Trigonal WMn3Te8 from first principles

This crystal was derived from CrMn3Te8 (R-3m) by replacing Cr by W.

Method
We optimised the atoms and lattice with plane-wave rev-vdW-DF2 in VASP, keeping the symmetry. We then ran the hybrid HSE06 (VASP) and BEEF-vdW (VASP) on the result.

Computing times, on virtual CPUs of a shared AMD EPYC server
Method | k-points | One run
rev-vdW-DF2 (VASP) | 5×5×5 | not given
BEEF-vdW (VASP) | 5×5×5 | not given
N12-SX (VASP) | 3×3×3 | not given
HSE06 (VASP) | 3×3×3 | not given
PBEsol+DMFT (w2dynamics) | 6×6×6 | 16 min on 8 CPUs
One run is the wall time to compute the 12-atom cell from scratch, at fixed geometry with those k-points, plus any analysis of its bands, orbitals and charges, which differs between methods. DMFT's k-points and times are for primitive cells, which can have fewer atoms, and one run covers its bands and all the iterations of its loop.

A machine-learned potential finds that this structure, once disturbed, distorts and gains at least 50 meV per atom. The formation energy's elemental references include antiferromagnetic fcc Mn. BEEF-vdW is a GGA with nonlocal correlation for dispersion forces, fitted with surface chemistry in mind. The density of states is a broadened average over interpolated bands, and can be 20% or more from the value at the Fermi level itself. The spins were started parallel, and another order may lie lower.

Properties
Formation energy (eV/atom): rev-vdW-DF2 gives −0.071
Spin moment per atom (μB): rev-vdW-DF2 gives 0.75, HSE06 gives 0.95, BEEF-vdW gives 0.80
Volume per atom (Å³): rev-vdW-DF2 gives 25.86
Density of states within 0.4 eV of E_F (states/eV per atom): rev-vdW-DF2 gives 0.66, BEEF-vdW gives 0.59

It has no band gap in rev-vdW-DF2, and the states at the Fermi level are mainly Mn d, Te p and W d. Dynamical mean-field theory (PBEsol+DMFT in w2dynamics; U = 6 eV and J = 0.76 eV on Mn d; a static U of 2 eV on Te p) describes the paramagnet at 600 K. Such results depend on U and J, and some true Mott insulators stay metals. The paramagnet is a metal whose carriers scatter strongly off the large moments of Mn, so no mass enhancement is given. It has unscreened d moments of up to 3.2 μB.

Structure
The crystal is trigonal (R-3m). Its primitive cell in extended XYZ format, in Å:
12
Lattice="3.7124 2.1434 6.4998 -3.7124 2.1434 6.4998 0 -4.2868 6.4998" pbc="T T T"
W 0 0 9.75
Mn 0 -2.143 3.25
Mn 1.856 1.072 3.25
Mn -1.856 1.072 3.25
Te 0 0 4.859
Te 0 0 14.64
Te -1.888 1.09 8.113
Te 1.888 -1.09 11.387
Te 0 -2.18 8.113
Te 0 2.18 11.387
Te 1.888 1.09 8.113
Te -1.888 -1.09 11.387